Relaxed structures: Ba2NiZn

Films of Ba2NiZn with (11-20) faces were cut to different thicknesses. Each has the bulk's composition, and bare surfaces. The in-plane lattice was held at the bulk's, and all atoms relaxed.

Ba2NiZn (R3m), relaxed in PBEsol (our DFT code):
{"group": "R3m", "cell": {"a": 4.329, "c": 24.714}, "sites": [["Ba", "3a", 0, 0, 0.0003], ["Ba", "3a", 0, 0, 0.1689], ["Ni", "3a", 0, 0, 0.4176], ["Zn", "3a", 0, 0, 0.7513]]}

Ba2NiZn (R3m), relaxed in r2SCAN+rVV10 (our DFT code):
{"group": "R3m", "cell": {"a": 4.361, "c": 25.321}, "sites": [["Ba", "3a", 0, 0, 0.8314], ["Ba", "3a", 0, 0, 0.9994], ["Ni", "3a", 0, 0, 0.5824], ["Zn", "3a", 0, 0, 0.2487]]}

Ba2NiZn (R3m), relaxed in WC (SIESTA):
{"group": "R3m", "cell": {"a": 4.279, "c": 24.145}, "sites": [["Ba", "3a", 0, 0, 0.0019], ["Ba", "3a", 0, 0, 0.8291], ["Ni", "3a", 0, 0, 0.5821], ["Zn", "3a", 0, 0, 0.2489]]}

The (11-20) surface of Ba2NiZn (R3m), 4.3 Å film, relaxed in r2SCAN (our DFT code):
8
Lattice="8.9252 0.0588 0 -2.2143 7.2871 0 0 0 15.1666" pbc="T T F"
Zn 4.774 6.259 6.206
Ba 3.941 1.932 6.427
Ba 7.819 3.301 6.426
Ni 6.434 0.794 7.582
Ni 5.327 4.438 7.584
Ba 2.834 5.576 8.74
Ba 6.712 6.945 8.74
Zn 5.881 2.615 8.96

The (11-20) surface of Ba2NiZn (R3m), 4.3 Å film, relaxed in PBEsol (our DFT code):
8
Lattice="8.6078 0.003 0 -2.1803 7.1753 0 0 0 15.1666" pbc="T T F"
Zn 4.565 6.123 6.173
Ba 3.755 1.881 6.455
Ba 7.556 3.188 6.454
Ni 6.201 0.741 7.584
Ni 5.11 4.329 7.583
Ba 2.665 5.468 8.712
Ba 6.466 6.776 8.712
Zn 5.655 2.536 8.993

The (11-20) surface of Ba2NiZn (R3m), 4.3 Å film, relaxed in r2SCAN+rVV10 (our DFT code):
8
Lattice="8.8059 0.0438 0 -2.1965 7.2285 0 0 0 15.1666" pbc="T T F"
Zn 4.7 6.198 6.198
Ba 3.875 1.887 6.417
Ba 7.72 3.282 6.417
Ni 6.347 0.777 7.583
Ni 5.248 4.391 7.584
Ba 2.777 5.501 8.75
Ba 6.621 6.897 8.75
Zn 5.798 2.584 8.969

The (11-20) surface of Ba2NiZn (R3m), 4.3 Å film, relaxed in WC (SIESTA):
8
Lattice="8.422 -0.0227 0 -2.1547 7.091 0 0 0 15.1666" pbc="T T F"
Zn 4.443 6.049 6.154
Ba 3.601 1.892 6.504
Ba 7.457 3.06 6.503
Ni 6.063 0.716 7.601
Ni 4.986 4.262 7.565
Ba 2.524 5.437 8.663
Ba 6.38 6.605 8.663
Zn 5.521 2.503 9.013

The (11-20) surface of Ba2NiZn (R3m), 6.5 Å film, relaxed in r2SCAN (our DFT code):
12
Lattice="8.9252 0.0588 0 -2.2143 7.2871 0 0 0 17.3331" pbc="T T F"
Ba 3.819 2.382 6.366
Ba 7.726 3.542 6.355
Zn 4.986 5.626 6.64
Ni 6.463 0.613 6.831
Ba 0.014 0.094 8.667
Zn 6.057 1.992 8.667
Ni 5.407 4.315 8.667
Ba 2.512 6.073 8.667
Ni 6.463 0.613 10.502
Zn 4.986 5.626 10.694
Ba 3.819 2.382 10.967
Ba 7.726 3.542 10.978

The (11-20) surface of Ba2NiZn (R3m), 6.5 Å film, relaxed in PBEsol (our DFT code):
12
Lattice="8.6078 0.003 0 -2.1803 7.1753 0 0 0 17.3331" pbc="T T F"
Ba 3.649 2.291 6.399
Ba 7.461 3.45 6.402
Zn 4.766 5.487 6.586
Ni 6.23 0.581 6.814
Ba 0.008 0.078 8.667
Zn 5.831 1.923 8.667
Ni 5.183 4.229 8.667
Ba 2.388 5.951 8.667
Ni 6.23 0.581 10.519
Zn 4.766 5.487 10.747
Ba 3.649 2.291 10.935
Ba 7.461 3.45 10.931

The (11-20) surface of Ba2NiZn (R3m), 6.5 Å film, relaxed in r2SCAN+rVV10 (our DFT code):
12
Lattice="8.8059 0.0438 0 -2.1965 7.2285 0 0 0 17.3331" pbc="T T F"
Ba 3.756 2.325 6.345
Ba 7.637 3.512 6.349
Zn 4.904 5.569 6.625
Ni 6.374 0.609 6.829
Ba 0.026 0.098 8.667
Zn 5.967 1.976 8.667
Ni 5.328 4.291 8.667
Ba 2.455 5.995 8.667
Ni 6.374 0.609 10.504
Zn 4.904 5.569 10.708
Ba 3.756 2.325 10.988
Ba 7.637 3.512 10.984

The (11-20) surface of Ba2NiZn (R3m), 6.5 Å film, relaxed in WC (SIESTA):
12
Lattice="8.422 -0.0227 0 -2.1547 7.091 0 0 0 17.3331" pbc="T T F"
Ba 3.488 2.31 6.498
Ba 7.328 3.364 6.458
Zn 4.677 5.394 6.592
Ni 6.095 0.539 6.818
Ba 0.065 0.071 8.667
Zn 5.707 1.857 8.667
Ni 5.041 4.14 8.667
Ba 2.282 5.887 8.667
Ni 6.095 0.539 10.516
Zn 4.677 5.394 10.741
Ba 3.488 2.31 10.835
Ba 7.328 3.364 10.875

The (11-20) surface of Ba2NiZn (R3m), 8.7 Å film, relaxed in r2SCAN (our DFT code):
16
Lattice="8.9252 0.0588 0 -2.2143 7.2871 0 0 0 19.4997" pbc="T T F"
Ba 7.702 3.494 6.349
Ba 3.878 2.373 6.355
Zn 4.956 5.649 6.543
Ni 6.473 0.654 6.908
Ni 5.389 4.281 8.507
Ba 0.016 0.045 8.6
Ba 2.508 6.1 8.606
Zn 6.09 1.917 8.849
Zn 4.983 5.56 10.651
Ba 3.615 2.456 10.894
Ba -1.091 3.689 10.9
Ni 6.496 0.638 10.992
Ni 5.366 4.297 12.592
Zn 6.063 2.005 12.957
Ba 2.771 6.017 13.145
Ba 6.595 7.137 13.15

The (11-20) surface of Ba2NiZn (R3m), 8.7 Å film, relaxed in PBEsol (our DFT code):
16
Lattice="8.6078 0.003 0 -2.1803 7.1753 0 0 0 19.4997" pbc="T T F"
Ba 3.694 2.288 6.421
Ba 7.444 3.406 6.422
Zn 4.738 5.527 6.506
Ni 6.236 0.626 6.907
Ni 5.172 4.177 8.488
Ba 0.033 0.04 8.6
Ba 2.366 5.966 8.608
Zn 5.864 1.836 8.875
Zn 4.774 5.423 10.625
Ba 3.456 2.379 10.892
Ba -1.058 3.627 10.9
Ni 6.262 0.589 11.011
Ni 5.146 4.213 12.593
Zn 5.828 1.939 12.994
Ba 2.604 5.876 13.079
Ba 6.353 6.993 13.078

The (11-20) surface of Ba2NiZn (R3m), 8.7 Å film, relaxed in r2SCAN+rVV10 (our DFT code):
16
Lattice="8.8059 0.0438 0 -2.1965 7.2285 0 0 0 19.4997" pbc="T T F"
Ba 3.808 2.327 6.353
Ba 7.615 3.46 6.354
Zn 4.879 5.597 6.532
Ni 6.383 0.646 6.913
Ni 5.31 4.246 8.505
Ba 0.031 0.05 8.605
Ba 2.448 6.026 8.607
Zn 6.002 1.892 8.857
Zn 4.904 5.507 10.643
Ba 3.546 2.412 10.893
Ba -1.067 3.664 10.895
Ni 6.408 0.632 10.994
Ni 5.285 4.26 12.586
Zn 5.977 1.983 12.968
Ba 2.71 5.942 13.147
Ba 6.517 7.074 13.145

The (11-20) surface of Ba2NiZn (R3m), 8.7 Å film, relaxed in WC (SIESTA):
16
Lattice="8.422 -0.0227 0 -2.1547 7.091 0 0 0 19.4997" pbc="T T F"
Ba 3.541 2.268 6.513
Ba 7.316 3.356 6.506
Zn 4.632 5.443 6.539
Ni 6.097 0.607 6.921
Ni 5.046 4.083 8.504
Ba 0.083 0.056 8.616
Ba 2.25 5.867 8.618
Zn 5.742 1.776 8.906
Zn 4.665 5.321 10.594
Ba 3.327 2.322 10.882
Ba -0.994 3.602 10.884
Ni 6.123 0.538 10.996
Ni 5.019 4.152 12.579
Zn 5.709 1.898 12.961
Ba 2.464 5.813 12.987
Ba 6.239 6.902 12.994
